Relaxed structures: AuAl

Films of AuAl with (001) faces were cut to different thicknesses. Each has the bulk's composition, and bare surfaces. The in-plane lattice was held at the bulk's, and all atoms relaxed.

AuAl (Pnma), relaxed in PBEsol (GPAW):
{"group": "Pnma", "cell": {"a": 6.181, "b": 3.527, "c": 6.292}, "sites": [["Al", "4c", 0.1769, 0.25, 0.5723], ["Au", "4c", 0.01, 0.25, 0.1867]]}

The (001) surface of AuAl (Pnma), 6.3 Å film, relaxed in PBEsol (GPAW):
8
Lattice="6.1817 0 0 0 3.5265 0 0 0 18.3609" pbc="T T F"
Al 4.732 2.645 6.83
Au 2.952 0.882 7.336
Au 0.14 0.882 7.758
Al 1.786 2.645 8.805
Al 4.396 0.882 9.556
Au 6.042 2.645 10.602
Au 3.23 2.645 11.025
Al 1.45 0.882 11.53

The (001) surface of AuAl (Pnma), 9.4 Å film, relaxed in PBEsol (GPAW):
12
Lattice="6.1817 0 0 0 3.5265 0 0 0 21.4946" pbc="T T F"
Al 4.893 2.645 6.835
Au 3.051 0.882 7.198
Au 0.174 0.882 7.988
Al 1.996 2.645 8.698
Al 4.306 0.882 9.586
Au 0.004 2.645 10.439
Au 3.095 2.645 11.056
Al 1.215 0.882 11.908
Al 5.087 2.645 12.797
Au 3.265 0.882 13.507
Au 6.141 0.882 14.297
Al 1.802 2.645 14.66

The (001) surface of AuAl (Pnma), 12.5 Å film, relaxed in PBEsol (GPAW):
16
Lattice="6.1817 0 0 0 3.5265 0 0 0 24.6282" pbc="T T F"
Al 4.869 2.645 6.811
Au 3.029 0.882 7.212
Au 0.13 0.882 7.981
Al 1.961 2.645 8.705
Al 4.238 0.882 9.608
Au 6.116 2.645 10.379
Au 3.025 2.645 11.111
Al 1.121 0.882 11.856
Al 5.061 2.645 12.772
Au 3.157 0.882 13.518
Au 0.066 0.882 14.25
Al 1.944 2.645 15.021
Al 4.221 0.882 15.924
Au 6.052 2.645 16.647
Au 3.153 2.645 17.416
Al 1.313 0.882 17.818
